Tetragonal V2NbNi from first principles

This crystal was built from Ta2NbFe (P4/mmm) by replacing Ta by V, then replacing Fe by Ni.

We optimised the atoms and lattice with plane-wave r2SCAN in our DFT code, keeping the symmetry. For comparison we relaxed it with PBEsol (our DFT code) and the machine-learned potential MACE-MPA-0.

Computing times, on virtual CPUs of a shared Intel Xeon server
Method | k-points | One run
r2SCAN (our DFT code) | 13×13×6 | 94 s on 1 CPU
PBEsol (our DFT code) | 13×13×6 | 61 s on 1 CPU
MS0 (VASP) | 13×13×6 | not given
r2SCAN (our DFT code, second run) | 13×13×6 | 57 s on 1 CPU
RPA@PBEsol (VASP) | n/a | not given
MACE-MPA-0 | n/a | under 1 s on 1 CPU
One run is the wall time to compute the 4-atom cell from scratch, at fixed geometry with those k-points, plus any analysis of its bands, orbitals and charges, which differs between methods. The RPA's time for a cell covers about twenty starts of its program, on the primitive cell and several k-meshes, which count as one run.

A machine-learned potential finds that this structure, once disturbed, distorts and gains at least 6 meV per atom. The properties listed below are for a state with no moment on Ni. The density of states is a broadened average over interpolated bands, and can be 20% or more from the value at the Fermi level itself.

Formation energy (eV/atom): r2SCAN gives 0.044, PBEsol gives 0.024, MACE-MPA-0 gives 0.005
Volume per atom (Å³): r2SCAN gives 13.84, PBEsol gives 13.57, MACE-MPA-0 gives 14.28
Bulk modulus (GPa): PBEsol gives 195, MACE-MPA-0 gives 171
Density of states at E_F (states/eV per atom): r2SCAN gives 1.39, PBEsol gives 1.48

It has no band gap in r2SCAN, and the states at the Fermi level are mainly V d. The hybrid HSE06 in our DFT code has no result, as its electronic state failed the program's own checks. The hybrid HISS in our DFT code has no result, as its electronic state failed the program's own checks.

At 0 K, r2SCAN finds no imaginary vibration at the zone centre, though MACE-MPA-0 finds it unstable, with imaginary vibration in a supercell of 16 atoms (down to 88i cm⁻¹). In r2SCAN it is unstable against its elements. The RPA's numerical error is about 5 meV per atom in a crystal with a clear gap and 15 in one without (40 in a magnetic metal), or at times three times that, so it doesn't resolve smaller differences. Its formation energies count from magnetic elements whose own energies can be 0.1 to 0.2 eV per atom off. In RPA@PBEsol (VASP), at the r2SCAN geometry and so with some strain energy, this crystal's formation energy from the elements is 0.014 eV/atom.

The crystal is tetragonal (P4/mmm). Its primitive cell in JSON:
{"lattice_angstrom": [[3.0913, 0.0, 0.0], [0.0, 3.0913, 0.0], [0.0, 0.0, 5.7948]], "species": ["Ni", "Nb", "V", "V"], "fractional": [[0.5, 0.5, 0.5], [0.5, 0.5, 0.0], [0.0, 0.0, 0.2627], [0.0, 0.0, 0.7373]]}